Relaxed structures: Ca2PbBr6

Sheets with different numbers of layers were taken from layered Ca2PbBr6, stacked as in the bulk. Each sheet stands free in vacuum, and its atoms and in-plane lattice relaxed.

Ca2PbBr6 (C2/m), relaxed in HSE06+D3 (VASP):
{"group": "C2/m", "cell": {"a": 17.913, "b": 4.325, "c": 8.194, "beta": 97.55}, "sites": [["Br", "4i", 0.0047, 0.5, 0.2602], ["Br", "4i", 0.1692, 0, 0.5771], ["Br", "4i", 0.1696, 0, 0.098], ["Ca", "4i", 0.168, 0.5, 0.3371], ["Pb", "2a", 0, 0, 0]]}

Ca2PbBr6 (C2/m), relaxed in rVV10 (our DFT code):
{"group": "C2/m", "cell": {"a": 17.543, "b": 4.311, "c": 8.014, "beta": 95.45}, "sites": [["Br", "4i", 0.0013, 0.5, 0.2712], ["Br", "4i", 0.1662, 0, 0.5862], ["Br", "4i", 0.1739, 0, 0.0929], ["Ca", "4i", 0.1676, 0.5, 0.3387], ["Pb", "2a", 0, 0, 0]]}

A sheet of Ca2PbBr6 (C2/m), 1 layer, relaxed in HSE06+D3 (VASP):
9
Lattice="4.3104 0 0 -2.1552 11.2826 0 0 0 16.3248" pbc="T T F"
Br 0 9.901 6.529
Br 0 2.603 6.585
Br 2.155 6.265 6.619
Pb 0 0 8.162
Ca 2.155 3.796 8.162
Ca 0 7.487 8.163
Br 0 5.017 9.706
Br 2.155 8.68 9.74
Br 2.155 1.381 9.795

A sheet of Ca2PbBr6 (C2/m), 1 layer, relaxed in rVV10 (our DFT code):
9
Lattice="4.2817 0 0 -2.1409 11.2335 0 0 0 16.3248" pbc="T T F"
Br 0 2.612 6.543
Br 0 9.83 6.472
Br 2.141 6.236 6.587
Pb 0 0 8.162
Ca 2.141 3.782 8.163
Ca 0 7.451 8.162
Br 0 4.997 9.737
Br 2.141 8.621 9.782
Br 2.141 1.403 9.853

A sheet of Ca2PbBr6 (C2/m), 1 layer, relaxed in r2SCAN+D3(BJ) (our DFT code):
9
Lattice="4.2704 0 0 -2.1352 11.1995 0 0 0 16.3248" pbc="T T F"
Br 0 9.818 6.51
Br 0 2.592 6.576
Br 2.135 6.215 6.608
Pb 0 0 8.162
Ca 2.135 3.769 8.166
Ca 0 7.43 8.159
Br 0 4.985 9.716
Br 2.135 8.607 9.749
Br 2.135 1.382 9.815

A sheet of Ca2PbBr6 (C2/m), 2 layers, relaxed in HSE06+D3 (VASP):
18
Lattice="4.3175 0 0 -2.1587 11.3002 0 0 0 22.516" pbc="T T F"
Br 0 9.921 6.394
Br 0 2.627 6.464
Br 2.159 6.283 6.498
Pb 0 0.007 8.02
Ca 2.159 3.814 8.039
Ca 0 7.51 8.033
Br 2.159 1.383 9.641
Br 0 5.041 9.576
Br 2.159 8.711 9.593
Br 0 0.05 12.94
Br 2.159 3.708 12.875
Br 0 7.68 12.923
Ca 2.159 1.278 14.477
Pb 0 5.084 14.496
Ca 2.159 8.881 14.483
Br 0 10.108 16.018
Br 0 2.465 16.052
Br 2.159 6.471 16.122

A sheet of Ca2PbBr6 (C2/m), 2 layers, relaxed in rVV10 (our DFT code):
18
Lattice="4.2929 0 0 -2.1464 11.2633 0 0 0 22.516" pbc="T T F"
Br 0 9.838 6.43
Br 0 2.666 6.539
Br 2.146 6.263 6.599
Pb 0 0.007 8.091
Ca 2.146 3.809 8.172
Ca 0 7.487 8.159
Br 0 5.033 9.742
Br 2.146 8.691 9.746
Br 2.146 1.38 9.788
Br 2.146 3.694 12.728
Br 0 0.041 12.774
Br 0 7.647 12.77
Ca 2.146 1.266 14.344
Pb 0 5.068 14.425
Ca 2.146 8.851 14.357
Br 0 10.075 15.917
Br 0 2.408 15.977
Br 2.146 6.5 16.086

A sheet of Ca2PbBr6 (C2/m), 2 layers, relaxed in r2SCAN+D3(BJ) (our DFT code):
18
Lattice="4.2777 0 0 -2.1388 11.2199 0 0 0 22.516" pbc="T T F"
Br 0 9.832 6.446
Br 0 2.642 6.54
Br 2.139 6.244 6.585
Pb 0 0.015 8.078
Ca 2.139 3.799 8.14
Ca 0 7.465 8.125
Br 2.139 1.376 9.73
Br 0 5.02 9.685
Br 2.139 8.666 9.687
Br 0 0.035 12.831
Br 2.139 3.679 12.786
Br 0 7.609 12.829
Ca 2.139 1.256 14.376
Pb 0 5.041 14.438
Ca 2.139 8.81 14.391
Br 0 10.031 15.931
Br 0 2.413 15.976
Br 2.139 6.443 16.07
